Magnetic moments of Nb2Fe3Ge (P63/mmc)

The starting structure is that of Ta2V3Si (P63/mmc), with V replaced by Fe, Ta replaced by Nb, and Si replaced by Ge.

Method
VASP relaxed the atoms and the lattice in PBE, with PBE PAW potentials (Fe_pv, Ge_d, Nb_pv), a 520 eV cutoff, Gaussian smearing of 0.1 eV and 6×6×2 k-points along the computed cell's own vectors. The spins are collinear and spin–orbit coupling is left out, so no moment has an orbital part. An atom's moment is the part within a sphere round it, so the atoms' moments needn't add up to the cell's. In a test, such moments on V to Ni lay typically 0.2 to 0.4 μB from measured ordered moments. In a test, a search of spin orders like the one below ended with antiparallel spins for three in four known antiferromagnets, and with parallel ones for seven in eight ferromagnets.

Computing times, on virtual CPUs of a shared Intel Xeon server
Method | k-points | Work | Runs | Total CPU time
PBE (VASP) | 6×6×2 | 1 cell of 24 atoms, relaxed | 8 | 6.4 h
A total includes any relaxation, mostly from another method's geometry, and further runs for band edges, spin states, other properties or references, whose cells and meshes can differ.

The PBE formation energy is against the pure elements, each relaxed by the same method, and has no fitted corrections. In a test on known compounds, such values lay typically 0.05 eV per atom from measured enthalpies, and over 0.18 in one case of ten. It doesn't show whether the crystal is stable against other compounds.

Results
Net spin moment of the 24-atom cell: PBE gives 0.00 μB
Formation energy: PBE gives −0.292 eV/atom
Volume: PBE gives 13.72 Å³ per atom

In PBE the state given has antiparallel spins that cancel, and no gap or one of under 0.1 eV. Its spins started with sizes of 3 μB on Fe. The cell was doubled to hold this order. The crystal was first relaxed from a start with parallel spins, and two other patterns of signs were then tried at that geometry. The lower lay 10 meV per atom of Fe below the first state, so it was relaxed in its turn and is the one given. The first had parallel spins, with a net moment of 20.64 μB for this cell. An order that wasn't tried may lie lower. The relaxation kept the symmetry of the atoms and their starting spins. Any distortions of under 0.02 Å were then averaged out.

Structure
The crystal is hexagonal (P63/mmc). Its 24-atom cell in fractional coordinates:
a, b, c = 4.871, 4.871, 16.019 Å; α, β, γ = 90°, 90°, 120°
Fe 0.8267 0.6533 0.375
Fe 0.3467 0.1733 0.375
Fe 0.8267 0.1733 0.375
Fe 0.1733 0.3467 0.125
Fe 0.6533 0.8267 0.125
Fe 0.1733 0.8267 0.125
Fe 0.8267 0.6533 0.875
Fe 0.3467 0.1733 0.875
Fe 0.8267 0.1733 0.875
Fe 0.1733 0.3467 0.625
Fe 0.6533 0.8267 0.625
Fe 0.1733 0.8267 0.625
Ge 0 0 0
Ge 0 0 0.25
Ge 0 0 0.5
Ge 0 0 0.75
Nb 0.6667 0.3333 0.2178
Nb 0.3333 0.6667 0.2822
Nb 0.3333 0.6667 0.4678
Nb 0.6667 0.3333 0.0322
Nb 0.6667 0.3333 0.7178
Nb 0.3333 0.6667 0.7822
Nb 0.3333 0.6667 0.9678
Nb 0.6667 0.3333 0.5322

Spin moments in μB, in the same order of atoms:
PBE: 1.69 1.69 1.69 1.69 1.69 1.69 −1.69 −1.69 −1.69 −1.69 −1.69 −1.69 0.00 −0.03 0.00 0.03 −0.10 −0.10 −0.07 −0.07 0.10 0.10 0.07 0.07